Computed properties of Mg4InGaBi2N8 (Pm)

This crystal was modelled from Mg2InSbN4 (Pmn21) by replacing 50% of the In by Ga in an ordered pattern, then replacing Sb by Bi.

The geometry is from r2SCAN (our DFT code, 500 eV cutoff) under symmetry constraints. Single-point runs followed with the hybrid HSE06 (our DFT code). Values from PBEsol (our DFT code) follow a separate relaxation.

Computing times, on virtual CPUs of a shared AMD EPYC server
Method | k-points | One run
r2SCAN (our DFT code) | 4×5×5 | 2.1 min on 1 CPU
PBEsol (our DFT code) | 4×5×5 | 71 s on 1 CPU
mBEEF (VASP) | 4×5×5 | not given
r2SCAN+D3(BJ)-ATM (our DFT code) | 4×5×5 | 68 s on 1 CPU
HSE06 (our DFT code) | 2×3×3 | 78 s on 1 CPU
DD-RSH-CAM (our DFT code) | 2×3×3 | 1.7 min on 1 CPU
One run is the wall time to compute the 16-atom cell from scratch, at fixed geometry with those k-points, plus any analysis of its bands, orbitals and charges, which differs between methods. One run of DD-RSH-CAM (our DFT code) leaves out the run for its permittivity.

Spin-orbit coupling is left out of the properties listed below, though the crystal holds Bi.

The crystal is monoclinic (Pm). Its primitive cell in fractional coordinates:
a, b, c = 6.829, 5.984, 5.506 Å; α, β, γ = 90.2°, 90°, 90°
N 0 0.6687 0.8583
N 0.5 0.3272 0.3953
N 0 0.3524 0.3913
N 0.5 0.6762 0.8903
N 0.2434 0.1593 0.8792
N 0.2348 0.8283 0.3821
N 0.7566 0.1593 0.8792
N 0.7652 0.8283 0.3821
Mg 0.2436 0.8334 0.9988
Mg 0.2437 0.1645 0.5009
Mg 0.7564 0.8334 0.9988
Mg 0.7563 0.1645 0.5009
Ga 0 0.6654 0.5026
In 0.5 0.3296 0.0021
Bi 0 0.3422 0.0035
Bi 0.5 0.6675 0.5043

Property | r2SCAN | HSE06 | PBEsol
Band gap (eV) | 0.72 | 1.43 | 0.37
Formation energy (eV/atom) | −0.252 | n/a | −0.185
Volume per atom (Å³) | 14.06 | n/a | 14.05
Bulk modulus (GPa) | n/a | n/a | 120

In r2SCAN the gap is direct; the valence edge is mainly N p; the conduction edge is mainly N p and N s. In VASP, PBEsol gives a formation energy of −0.227 eV/atom (while in our DFT code it gives −0.185 eV/atom).

At 0 K, r2SCAN finds no imaginary vibration at the zone centre.